Relaxed structures: Ga4Sb3Bi

In Ga4Sb3Bi, one Sb atom in 12 (site 2 of 2) was replaced by P or S. All runs used one cell of 32 atoms, in which the atoms and the lattice relaxed.

P substituting for Sb (site 2 of 2) in Ga4Sb3Bi (P-4m2), 1 in 12, relaxed in PBE (VASP):
{"group": "I-4m2", "cell": {"a": 8.822, "c": 24.823}, "sites": [["Bi", "2c", 0, 0.5, 0.25], ["Bi", "2d", 0, 0.5, 0.75], ["Bi", "4e", 0, 0, 0.2538], ["Ga", "8i", 0, 0.2312, 0.0564], ["Ga", "8i", 0, 0.2474, 0.8144], ["Ga", "8i", 0, 0.252, 0.5615], ["Ga", "8i", 0, 0.2554, 0.3184], ["P", "2a", 0, 0, 0], ["Sb", "2b", 0, 0, 0.5], ["Sb", "4f", 0, 0.5, 0.0006], ["Sb", "16j", 0.2455, 0.2459, 0.8787]]}

S substituting for Sb (site 2 of 2) in Ga4Sb3Bi (P-4m2), 1 in 12, relaxed in PBE (VASP):
{"group": "I-4m2", "cell": {"a": 8.877, "c": 24.823}, "sites": [["Bi", "2c", 0, 0.5, 0.25], ["Bi", "2d", 0, 0.5, 0.75], ["Bi", "4e", 0, 0, 0.2544], ["Ga", "8i", 0, 0.24, 0.058], ["Ga", "8i", 0, 0.2465, 0.8136], ["Ga", "8i", 0, 0.2503, 0.5618], ["Ga", "8i", 0, 0.2567, 0.3186], ["S", "2a", 0, 0, 0], ["Sb", "2b", 0, 0, 0.5], ["Sb", "4f", 0, 0.5, 0.501], ["Sb", "16j", 0.2444, 0.2471, 0.8783]]}
